Crystal record: Cu2ZnGeTe4 (Aem2)

Cu2ZnGeTe4 was modelled from Cu2ZnGeTe4 (I-42m) by rearranging the Cu and Zn atoms into a pattern of space group Aem2.

Method
VASP relaxed the cell in r2SCAN, with PBE PAW potentials (Cu, Zn, Ge_d, Te), a 500 eV cutoff, Gaussian smearing of 0.1 eV. A copy was also relaxed with PBEsol (GPAW) and the machine-learned potential MACE-MPA-0.

Computing times, on virtual CPUs of a shared Intel Xeon server
Method | k-points | One run
r2SCAN (VASP) | 4×4×4 | not given
r2SCAN (GPAW) | 4×4×4 | 6.1 min on 8 CPUs
PBEsol (GPAW) | 4×4×4 | 3.6 min on 6 CPUs
HSE06 (VASP) | 4×4×4 | not given
MACE-MPA-0 | n/a | under 1 s on 1 CPU
One run is the wall time to compute the 16-atom cell from scratch, at fixed geometry with those k-points, plus any analysis of its bands, orbitals and charges, which differs between methods. HSE06 (VASP) takes its exact exchange from every second k-point along each axis.

The density of states is a broadened average over interpolated bands, and can be 20% or more from the value at the Fermi level itself.

Properties
Method | Formation energy (eV/atom) | Volume per atom (Å³) | Bulk modulus (GPa) | Density of states within 0.4 eV of E_F (states/eV per atom)
r2SCAN | −0.233 | 27.22 | n/a | 0.12
PBEsol | −0.146 | 26.57 | n/a | 0.17
MACE-MPA-0 | −0.210 | 28.39 | 44 | n/a

It has no band gap in r2SCAN, and the states at the Fermi level are mainly Te p and Cu d.

Experiment
A sample of this composition has been made, with a cell that fits I-42m (Sahni et al., 2026).

Stability
At 0 K, MACE-MPA-0 finds no imaginary vibration at the zone centre. In r2SCAN another ordering, of space group C2, lies 5 meV/atom lower.

Structure
data_Cu2ZnGeTe4
_symmetry_space_group_name_H-M 'Aem2'
_symmetry_Int_Tables_number 39
_cell_length_a 8.521
_cell_length_b 8.518
_cell_length_c 12
_cell_angle_alpha 90
_cell_angle_beta 90
_cell_angle_gamma 90
loop_
_atom_site_label
_atom_site_fract_x
_atom_site_fract_y
_atom_site_fract_z
Cu1 0.5 0 0.0047
Zn1 0 0 0.4947
Cu2 0.7444 0.25 0.2503
Ge1 0.2552 0.25 0.2498
Te1 0.741 0.0052 0.3766
Te2 0.5039 0.25 0.1206
Te3 0.0071 0.25 0.6267